Relaxed structures: Ta14WMo

One point defect at a time was put into Ta14WMo: Ta vacancy (site 1 of 5); W-on-Ta antisite (site 4 of 5). The perfect cell has 32 atoms. Its lattice was held, and the atoms relaxed.

A neutral Ta vacancy (site 1 of 5) in Ta14WMo (P4/mmm), 32-atom cell, relaxed in r2SCAN:
{"group": "I4/mmm", "cell": {"a": 9.288, "c": 13.148}, "sites": [["Mo", "4d", 0, 0.5, 0.25], ["Ta", "2b", 0, 0, 0.5], ["Ta", "4c", 0, 0.5, 0], ["Ta", "8f", 0.25, 0.25, 0.25], ["Ta", "8h", 0.2418, 0.2418, 0.5], ["Ta", "16n", 0, 0.2392, 0.1205], ["Ta", "16n", 0, 0.2542, 0.369], ["W", "4e", 0, 0, 0.2524]]}

A neutral Ta vacancy (site 1 of 5) in Ta14WMo (P4/mmm), 32-atom cell, relaxed in PBEsol:
{"group": "I4/mmm", "cell": {"a": 9.217, "c": 13.089}, "sites": [["Mo", "4d", 0, 0.5, 0.25], ["Ta", "2b", 0, 0, 0.5], ["Ta", "4c", 0, 0.5, 0], ["Ta", "8f", 0.25, 0.25, 0.25], ["Ta", "8h", 0.2434, 0.2434, 0.5], ["Ta", "16n", 0, 0.2396, 0.1213], ["Ta", "16n", 0, 0.2547, 0.3699], ["W", "4e", 0, 0, 0.2533]]}

A neutral W-on-Ta antisite (site 4 of 5) in Ta14WMo (P4/mmm), 32-atom cell, relaxed in r2SCAN:
{"group": "Fmmm", "cell": {"a": 13.135, "b": 13.135, "c": 13.148}, "sites": [["Mo", "8c", 0, 0.25, 0.25], ["Ta", "4b", 0, 0, 0.5], ["Ta", "8e", 0.25, 0.25, 0], ["Ta", "8f", 0.25, 0.25, 0.25], ["Ta", "8g", 0.2479, 0, 0.5], ["Ta", "8h", 0, 0.248, 0.5], ["Ta", "8i", 0, 0, 0.252], ["Ta", "32p", 0.1233, 0.1235, 0.1258], ["Ta", "32p", 0.1251, 0.1255, 0.3715], ["W", "4a", 0, 0, 0], ["W", "8d", 0.25, 0, 0.25]]}

A neutral W-on-Ta antisite (site 4 of 5) in Ta14WMo (P4/mmm), 32-atom cell, relaxed in PBEsol:
{"group": "Fmmm", "cell": {"a": 13.034, "b": 13.034, "c": 13.089}, "sites": [["Mo", "8c", 0, 0.25, 0.25], ["Ta", "4b", 0, 0, 0.5], ["Ta", "8e", 0.25, 0.25, 0], ["Ta", "8f", 0.25, 0.25, 0.25], ["Ta", "8g", 0.2483, 0, 0.5], ["Ta", "8h", 0, 0.2484, 0.5], ["Ta", "8i", 0, 0, 0.2513], ["Ta", "32p", 0.1235, 0.1237, 0.1257], ["Ta", "32p", 0.1251, 0.1255, 0.3719], ["W", "4a", 0, 0, 0], ["W", "8d", 0.25, 0, 0.25]]}

A neutral W-on-Ta antisite (site 4 of 5) in Ta14WMo (P4/mmm), 32-atom cell, relaxed in r2SCAN+SOC:
{"group": "Fmmm", "cell": {"a": 13.129, "b": 13.129, "c": 13.153}, "sites": [["Mo", "8c", 0, 0.25, 0.25], ["Ta", "4b", 0, 0, 0.5], ["Ta", "8e", 0.25, 0.25, 0], ["Ta", "8f", 0.25, 0.25, 0.25], ["Ta", "8g", 0.2479, 0, 0.5], ["Ta", "8h", 0, 0.2481, 0.5], ["Ta", "8i", 0, 0, 0.2519], ["Ta", "32p", 0.1233, 0.1235, 0.1258], ["Ta", "32p", 0.1251, 0.1255, 0.3715], ["W", "4a", 0, 0, 0], ["W", "8d", 0.25, 0, 0.25]]}
